Monoclinic NbMoNi4Si6 from first principles

NbMoNi4Si6 was modelled from MoNi2Si3 (R3m; itself made from NiSi2 by substitution) by replacing 50% of the Mo by Nb in an ordered pattern.

r2SCAN: meta-GGA DFT (our DFT code), gave the structure
HSE06: hybrid DFT (our DFT code), relaxed for itself
PBEsol: plane-wave DFT (our DFT code), relaxed for itself

Computing times, on virtual CPUs of a shared AMD EPYC server
Method | k-points | One run
r2SCAN (our DFT code) | 8×5×5 | 2.3 min on 1 CPU
PBEsol (our DFT code) | 8×5×5 | 92 s on 1 CPU
MS-B86bl (VASP) | 8×5×5 | not given
r2SCAN (our DFT code, second run) | 8×5×5 | 1.9 min on 4 CPUs
HSE06 (our DFT code) | 8×5×5 | 98 s on 6 CPUs
One run is the wall time to compute the 12-atom cell from scratch, at fixed geometry with those k-points, plus any analysis of its bands, orbitals and charges, which differs between methods.

A machine-learned potential finds that this structure, once disturbed, distorts and gains at least 43 meV per atom. The properties listed below are for a state with no moment on Ni. HSE06 tends to make a metal's bands too wide and its moments too large, so a GGA is often nearer to measurement. The density of states is a broadened average over interpolated bands, and can be 20% or more from the value at the Fermi level itself.

The crystal is monoclinic (Pm). Its primitive cell in extended XYZ format, in Å:
12
Lattice="3.7722 0 0 0 -6.5446 -0.0003 0 2.1812 -6.7201" pbc="T T T"
Si 1.886 -5.439 -0.884
Si 0 -2.198 -0.866
Si 0 0.001 -2.483
Si 1.886 -3.275 -2.439
Si 0 -4.306 -4.192
Si 1.886 -1.141 -4.243
Ni 0 -0.002 -0.215
Ni 1.886 -3.274 -0.162
Ni 1.886 -5.444 -3.264
Ni 0 -2.186 -3.205
Nb 1.886 1.113 -5.837
Mo 0 -2.21 -5.813

At 0 K, r2SCAN finds no imaginary vibration at the zone centre, though the machine-learned potential MACE-MPA-0 finds a vibration that is very soft or unstable.

Method | Formation energy (eV/atom) | Volume per atom (Å³) | Bulk modulus (GPa) | Density of states within 0.4 eV of E_F (states/eV per atom)
r2SCAN | −0.306 | 13.83 | n/a | 0.38
HSE06 | −0.305 | 13.70 | n/a | 0.24
PBEsol | −0.377 | 13.72 | 179 | 0.40

It has no band gap in r2SCAN. It has none in HSE06 either.